Relaxed structures: CrH2

In CrH2, one Cr atom in 8 was replaced by Zr, Sn or Hf. All runs used one cell of 24 atoms, in which the atoms and the lattice relaxed.

Zr substituting for Cr in CrH2 (Fm-3m), 1 in 8, spin-polarized, not the ground state, relaxed in PBE (VASP):
{"group": "Fm-3m", "cell": {"a": 8.419}, "sites": [["Cr", "4b", 0, 0, 0.5], ["Cr", "24d", 0, 0.25, 0.25], ["H", "32f", 0.1242, 0.1242, 0.3758], ["H", "32f", 0.1382, 0.1382, 0.1382], ["Zr", "4a", 0, 0, 0]]}

Sn substituting for Cr in CrH2 (Fm-3m), 1 in 8, spin-polarized, not the ground state, relaxed in PBE (VASP):
{"group": "Fm-3m", "cell": {"a": 8.805}, "sites": [["Cr", "4b", 0, 0, 0.5], ["Cr", "24d", 0, 0.25, 0.25], ["H", "32f", 0.1208, 0.1208, 0.3792], ["H", "32f", 0.1558, 0.1558, 0.1558], ["Sn", "4a", 0, 0, 0]]}

Hf substituting for Cr in CrH2 (Fm-3m), 1 in 8, spin-polarized, not the ground state, relaxed in PBE (VASP):
{"group": "Fm-3m", "cell": {"a": 8.396}, "sites": [["Cr", "4b", 0, 0, 0.5], ["Cr", "24d", 0, 0.25, 0.25], ["H", "32f", 0.1244, 0.1244, 0.3756], ["H", "32f", 0.1367, 0.1367, 0.1367], ["Hf", "4a", 0, 0, 0]]}
